Relaxed structures: NiAl7

Biaxial strain was applied to NiAl7 in the (0001) plane. Positive strain is tensile. The atoms and the rest of the lattice relaxed, so that the only stress is the imposed one.

NiAl7 (P-6m2), relaxed in BLYP (SIESTA):
{"group": "P-6m2", "cell": {"a": 2.917, "c": 18.211}, "sites": [["Al", "1b", 0, 0, 0.5], ["Al", "2g", 0, 0, 0.2312], ["Al", "2h", "1/3", "2/3", 0.1011], ["Al", "2h", "1/3", "2/3", 0.3656], ["Ni", "1a", 0, 0, 0]]}

NiAl7 (P-6m2), +0.75% biaxial strain in the (0001) plane, relaxed in PBEsol (Quantum ESPRESSO):
{"group": "P-6m2", "cell": {"a": 2.851, "c": 17.516}, "sites": [["Al", "1b", 0, 0, 0.5], ["Al", "2g", 0, 0, 0.2343], ["Al", "2h", "1/3", "2/3", 0.1031], ["Al", "2h", "1/3", "2/3", 0.3673], ["Ni", "1a", 0, 0, 0]]}

NiAl7 (P-6m2), +0.75% biaxial strain in the (0001) plane, relaxed in BLYP (SIESTA):
{"group": "P-6m2", "cell": {"a": 2.939, "c": 18.091}, "sites": [["Al", "1b", 0, 0, 0.5], ["Al", "2g", 0, 0, 0.2314], ["Al", "2h", "1/3", "2/3", 0.1011], ["Al", "2h", "1/3", "2/3", 0.3657], ["Ni", "1a", 0, 0, 0]]}

NiAl7 (P-6m2), +1.5% biaxial strain in the (0001) plane, relaxed in PBEsol (Quantum ESPRESSO):
{"group": "P-6m2", "cell": {"a": 2.872, "c": 17.411}, "sites": [["Al", "1b", 0, 0, 0.5], ["Al", "2g", 0, 0, 0.2343], ["Al", "2h", "1/3", "2/3", 0.103], ["Al", "2h", "1/3", "2/3", 0.3672], ["Ni", "1a", 0, 0, 0]]}

NiAl7 (P-6m2), +1.5% biaxial strain in the (0001) plane, relaxed in BLYP (SIESTA):
{"group": "P-6m2", "cell": {"a": 2.961, "c": 17.955}, "sites": [["Al", "1b", 0, 0, 0.5], ["Al", "2g", 0, 0, 0.2315], ["Al", "2h", "1/3", "2/3", 0.1011], ["Al", "2h", "1/3", "2/3", 0.3657], ["Ni", "1a", 0, 0, 0]]}

NiAl7 (P-6m2), +2.25% biaxial strain in the (0001) plane, relaxed in PBEsol (Quantum ESPRESSO):
{"group": "P-6m2", "cell": {"a": 2.894, "c": 17.343}, "sites": [["Al", "1b", 0, 0, 0.5], ["Al", "2g", 0, 0, 0.2342], ["Al", "2h", "1/3", "2/3", 0.1028], ["Al", "2h", "1/3", "2/3", 0.3671], ["Ni", "1a", 0, 0, 0]]}

NiAl7 (P-6m2), +2.25% biaxial strain in the (0001) plane, relaxed in BLYP (SIESTA):
{"group": "P-6m2", "cell": {"a": 2.983, "c": 17.804}, "sites": [["Al", "1b", 0, 0, 0.5], ["Al", "2g", 0, 0, 0.2318], ["Al", "2h", "1/3", "2/3", 0.1012], ["Al", "2h", "1/3", "2/3", 0.3658], ["Ni", "1a", 0, 0, 0]]}

NiAl7 (P-6m2), +2.25% biaxial strain in the (0001) plane, other dimensions held, relaxed in PBEsol (Quantum ESPRESSO):
{"group": "P-6m2", "cell": {"a": 2.894, "c": 17.575}, "sites": [["Al", "1b", 0, 0, 0.5], ["Al", "2g", 0, 0, 0.2336], ["Al", "2h", "1/3", "2/3", 0.1022], ["Al", "2h", "1/3", "2/3", 0.3669], ["Ni", "1a", 0, 0, 0]]}

NiAl7 (P-6m2), +2.25% biaxial strain in the (0001) plane, other dimensions held, relaxed in BLYP (SIESTA):
{"group": "P-6m2", "cell": {"a": 2.983, "c": 18.215}, "sites": [["Al", "1b", 0, 0, 0.5], ["Al", "2g", 0, 0, 0.2299], ["Al", "2h", "1/3", "2/3", 0.0997], ["Al", "2h", "1/3", "2/3", 0.3649], ["Ni", "1a", 0, 0, 0]]}
